Crystal record: Fe2Ni2Co (P4/n)

Fe2Ni2Co was built from Fe4Co (I4/m; itself made from Fe by substitution) by making a 2 + 2 superlattice of Fe and Ni (001) planes.

VASP relaxed the cell in PBEsol, with PBE PAW potentials (Fe, Co, Ni), a 450 eV cutoff, Gaussian smearing of 0.1 eV. A copy was also relaxed with the machine-learned potential SevenNet-l3i5.

Computing times, on virtual CPUs of a shared Intel Xeon server
Method | k-points | One run
PBEsol (VASP) | 6×5×5 | 3.4 min on 16 CPUs
SevenNet-l3i5 | n/a | 1.8 s on 1 CPU
One run is the wall time to compute the 20-atom cell from scratch, at fixed geometry with those k-points, plus any analysis of its bands, orbitals and charges, which differs between methods.

A machine-learned potential finds that this structure, once disturbed, distorts and gains at least 31 meV per atom. The density of states is a broadened average over interpolated bands, and can be 20% or more from the value at the Fermi level itself. The spins were started parallel, and another order may lie lower. A review of the runs doubts the density of states, as the average over energy may be far from the value at the Fermi level itself, and can even change the other way.

The crystal is tetragonal (P4/n). Its primitive cell in fractional coordinates:
a, b, c = 5.282, 6.4, 6.4 Å; α, β, γ = 90°, 90°, 90°
Ni 0.9968 0.202 0.5989
Ni 0.2532 0.702 0.0989
Ni 0.9968 0.4011 0.202
Ni 0.2532 0.9011 0.702
Ni 0.9968 0.5989 0.798
Ni 0.2532 0.0989 0.298
Ni 0.9968 0.798 0.4011
Ni 0.2532 0.298 0.9011
Fe 0.4927 0.2017 0.5985
Fe 0.7573 0.7017 0.0985
Fe 0.4927 0.4015 0.2017
Fe 0.7573 0.9015 0.7017
Fe 0.4927 0.5985 0.7983
Fe 0.7573 0.0985 0.2983
Fe 0.4927 0.7983 0.4015
Fe 0.7573 0.2983 0.9015
Co 0.0015 0 0
Co 0.2485 0.5 0.5
Co 0.5064 0 0
Co 0.7436 0.5 0.5

Property | Method and value
Formation energy (eV/atom) | PBEsol gives 0.045, SevenNet-l3i5 gives −0.033
Spin moment per atom (μB) | PBEsol gives 1.61
Volume per atom (Å³) | PBEsol gives 10.82, SevenNet-l3i5 gives 11.27
Density of states within 0.4 eV of E_F (states/eV per atom) | PBEsol gives 1.16

It has no band gap in PBEsol, and the states at the Fermi level are mainly Ni d, Fe d and Co d.

At 0 K, SevenNet-l3i5 finds it unstable against strain. In PBEsol it is unstable against its elements.